BaSrCuAsO (Cm)

BaSrCuAsO was modelled from Ba2CuAsO (P21/m) by replacing 50% of the Ba by Sr in an ordered pattern, then rearranging the Ba and Sr atoms into a pattern of space group Cm.

We optimised the atoms and lattice with plane-wave HSE06 in our DFT code, keeping the symmetry. For comparison we relaxed it with r2SCAN (our DFT code) and the machine-learned potential SevenNet-0+D3(BJ).

Computing times, on virtual CPUs of a shared AMD EPYC server
Method | k-points | One run
HSE06 (our DFT code) | 4×4×3 | 1.8 min on 6 CPUs
HSE06 (VASP) | 2×2×2 | not given
r2SCAN (our DFT code) | 4×4×3 | 2.1 min on 2 CPUs
r2SCAN+D4 (our DFT code) | 4×4×3 | 68 s on 2 CPUs
TASK (GPAW) | 4×4×3 | not given
sX-LDA (VASP) | 2×2×2 | not given
SevenNet-0+D3(BJ) | n/a | under 1 s on 1 CPU
One run is the wall time to compute the 20-atom cell from scratch, at fixed geometry with those k-points, plus any analysis of its bands, orbitals and charges, which differs between methods. Semilocal runs correct the energies, forces and stresses of HSE06 (VASP) for a coarse k-mesh, and a single run's time leaves them out.

data_BaSrCuAsO
_symmetry_space_group_name_H-M 'Cm'
_symmetry_Int_Tables_number 8
_cell_length_a 13.683
_cell_length_b 8.281
_cell_length_c 9.14
_cell_angle_alpha 90
_cell_angle_beta 117.39
_cell_angle_gamma 90
loop_
_atom_site_label
_atom_site_fract_x
_atom_site_fract_y
_atom_site_fract_z
O1 0.375 0.2261 0.1641
O2 0.8708 0 0.8279
O3 0.3635 0 0.8209
Cu1 0.2668 0.2478 0.2567
Cu2 0.9853 0 0.7461
Cu3 0.4805 0 0.7412
As1 0.0592 0.251 0.7008
As2 0.6976 0 0.3096
As3 0.1945 0 0.3083
Sr1 0.2838 0.2494 0.617
Ba1 0.9703 0 0.3879
Sr2 0.4639 0 0.382
Ba2 0.0027 0.2533 0.0328
Sr3 0.2518 0 0.968
Ba3 0.7471 0 0.9653

At 0 K, PBEsol in our DFT code finds no imaginary vibration at the zone centre. In HSE06 another ordering, of space group Pm, lies 4 meV/atom lower.

Property | Method and value
Band gap (eV) | HSE06 gives 1.25, r2SCAN gives 0.69
Formation energy (eV/atom) | HSE06 gives −1.510, r2SCAN gives −1.600, SevenNet-0+D3(BJ) gives −1.434
Volume per atom (Å³) | HSE06 gives 22.99, r2SCAN gives 22.89, SevenNet-0+D3(BJ) gives 22.32
Bulk modulus (GPa) | SevenNet-0+D3(BJ) gives 46

In HSE06 the gap is nearly direct in this ordered cell; the valence edge is mainly As p and Cu d.